Orthorhombic LuSc3In2F14 from first principles

This crystal was modelled from Sc2InF7 (Cmmm) by replacing 25% of the Sc by Lu in an ordered pattern.

The geometry is from r2SCAN (VASP, 520 eV cutoff) under symmetry constraints. Single-point runs followed with the hybrid HSE06 (VASP). Values from PBEsol (VASP) follow a separate relaxation.

Computing times, on virtual CPUs of a shared Intel Xeon server
Method | k-points | One run
r2SCAN (VASP) | 4×4×4 | 4.1 min on 16 CPUs
PBEsol (VASP) | 4×4×4 | 3.9 min on 6 CPUs
HSE06 (VASP) | 2×2×2 | 8.9 min on 16 CPUs
One run is the wall time to compute the 20-atom cell from scratch, at fixed geometry with those k-points, plus any analysis of its bands, orbitals and charges, which differs between methods.

Optical values are for the mean permittivity over polarisations, from direct transitions, broadened by 0.1 eV or more, and lack excitons, local fields and phonons. They have a k-mesh of their own (6×6×6), which can leave them a few per cent off. For HSE06 they come from the transitions of r2SCAN, all moved by the difference between the direct gaps, which can jump by a few tenths of an eV where that gap changes its k-point or its bands. The onset of absorption is not the band gap. In tests on known crystals, it was typically 23% too low in PBEsol and 8% too low in r2SCAN, but 9% too high with the hybrid HSE06.

The crystal is orthorhombic (Imm2). Its primitive cell in extended XYZ format, in Å:
20
Lattice="-6.6488 0 0 3.3244 -5.4248 4.1256 -3.3244 5.4248 4.1256" pbc="T T T"
F -3.324 -5.406 4.126
F 0 -0.084 4.126
F -6.649 2.165 6.25
F -6.649 2.165 2.001
F 0 -2.165 6.192
F 0 -2.165 2.059
F -5.349 3.879 4.126
F -2.061 -1.616 4.126
F -1.258 -3.84 4.126
F -4.526 1.6 4.126
F 1.258 -3.84 4.126
F -2.123 1.6 4.126
F -7.949 3.879 4.126
F -4.588 -1.616 4.126
Lu -6.649 2.074 4.126
Sc -3.324 -3.347 4.126
Sc 0 -2.125 4.126
Sc -3.324 3.383 4.126
In -3.324 0.017 2.096
In -3.324 0.017 6.155

At 0 K, the machine-learned potential SevenNet-0 finds no imaginary vibration in a supercell of 40 atoms. Its r2SCAN energy of mixing from Sc2InF7 and Lu2InF7 in the Cmmm structure is +3 meV/atom.

Property | Method and value
Band gap (eV) | r2SCAN gives 4.11, HSE06 gives 4.97, PBEsol gives 3.77
Formation energy (eV/atom) | r2SCAN gives −3.793, PBEsol gives −3.501
Volume per atom (Å³) | r2SCAN gives 14.88, PBEsol gives 14.70
Onset of strong absorption (10 per μm), in eV | r2SCAN gives 4.75, HSE06 gives 5.80, PBEsol gives 4.45

In r2SCAN the gap is indirect; the valence edge is mainly In s and F p; the conduction edge is mainly Sc d.